Computed properties of Ba2MnCdO4 (P4/mmm)

This crystal was built from Ba2MnHgO4 (P4/mmm; itself made from HgBa2CuO4 by substitution) by replacing Hg by Cd.

VASP relaxed the cell in PBEsol, with PBE PAW potentials (O, Mn_pv, Cd, Ba_sv), a 520 eV cutoff, Gaussian smearing of 0.1 eV. A copy was also relaxed with the machine-learned potential SevenNet-l3i5.

Computing times, on virtual CPUs of a shared server
Method | k-points | One run
PBEsol (VASP) | 6×6×4 | 2.5 min on 12 CPUs
SevenNet-l3i5 | n/a | under 1 s on 1 CPU
One run is the wall time to compute the 16-atom cell from scratch, at fixed geometry with those k-points, plus any analysis of its bands, orbitals and charges, which differs between methods.

PBEsol often misses the gap of magnetic compounds like this one. The formation energy's elemental references include antiferromagnetic fcc Mn. The density of states is a broadened average over interpolated bands, and can be 20% or more from the value at the Fermi level itself. Bulk Ba2MnCdO4 was computed with one antiparallel order, which can lower its symmetry. At its relaxed geometry under PBEsol, the parallel order ends about 75 meV per magnetic atom higher, and no other order was tried.

Property | PBEsol | SevenNet-l3i5
Formation energy (eV/atom) | −1.995 | n/a
Volume per atom (Å³) | 17.04 | 17.90
Bulk modulus (GPa) | n/a | 52
Density of states within 0.4 eV of E_F (states/eV per atom) | 0.13 | n/a

It has no band gap in PBEsol.

At 0 K, SevenNet-l3i5 finds it unstable, with imaginary vibration at the zone centre (down to 39i cm⁻¹).

{"space_group": "P4/mmm (No. 123)", "abc_angstrom": [3.867, 3.867, 9.121], "angles": [90, 90, 90], "sites": [["O", "2g", 0, 0, 0.2878], ["O", "2e", 0, 0.5, 0.5], ["Mn", "1b", 0, 0, 0.5], ["Ba", "2h", 0.5, 0.5, 0.289], ["Cd", "1a", 0, 0, 0]]}